Hexagonal LuCo6Sn6 from first principles

The starting structure is that of LuMn6Sn6 (P6/mmm), with Mn replaced by Co.

Method
VASP relaxed the atoms and the lattice in PBE, with PBE PAW potentials (Co, Sn_d, Lu_3), a 520 eV cutoff, Gaussian smearing of 0.1 eV and 6×6×3 k-points along the computed cell's own vectors. The spins are collinear and spin–orbit coupling is left out, so no moment has an orbital part. An atom's moment is the part within a sphere round it, so the atoms' moments needn't add up to the cell's.

Computing times, on virtual CPUs of a shared server
Method | k-points | Work | Runs | Total CPU time
PBE (VASP) | 6×6×3 | 1 cell of 13 atoms, relaxed | 5 | 5.3 h
A total includes any relaxation, mostly from another method's geometry, and further runs for band edges, spin states, other properties or references, whose cells and meshes can differ.

The PBE formation energy is against the pure elements, each relaxed by the same method, and has no fitted corrections. In a test on known compounds, such values lay typically 0.05 eV per atom from measured enthalpies, and over 0.18 in one case of ten. It doesn't show whether the crystal is stable against other compounds.

Structure
The crystal is hexagonal (P6/mmm). Its 13-atom cell in JSON:
{"lattice_angstrom": [[5.3671, 0.0, 0.0], [-2.6835, 4.648, 0.0], [0.0, 0.0, 8.559]], "species": ["Co", "Co", "Co", "Co", "Co", "Co", "Sn", "Sn", "Sn", "Sn", "Sn", "Sn", "Lu"], "fractional": [[0.5, 0.5, 0.7527], [0.5, 0.0, 0.7527], [0.0, 0.5, 0.7527], [0.5, 0.5, 0.2473], [0.5, 0.0, 0.2473], [0.0, 0.5, 0.2473], [0.6667, 0.3333, 0.0], [0.3333, 0.6667, 0.0], [0.6667, 0.3333, 0.5], [0.3333, 0.6667, 0.5], [0.0, 0.0, 0.6661], [0.0, 0.0, 0.3339], [0.0, 0.0, 0.0]]}

Spin moments in μB, in the same order of atoms:
PBE: 0.00 0.00 0.00 0.00 0.00 0.00 0.00 0.00 0.00 0.00 0.00 0.00 0.00

Results
Net spin moment of the 13-atom cell: PBE gives 0.01 μB
Formation energy: PBE gives −0.145 eV/atom
Volume: PBE gives 16.42 Å³ per atom

In PBE the state given has no atom with a moment of 0.1 μB or more, and no gap or one of under 0.1 eV. Its spins started with sizes of 2.5 μB on Co. The crystal was first relaxed from a start with parallel spins, and two other patterns of signs were then tried at that geometry. Both ended with much the same moments as the first. An order that wasn't tried may lie lower. The relaxation kept the symmetry of the atoms and their starting spins. Any distortions of under 0.02 Å were then averaged out.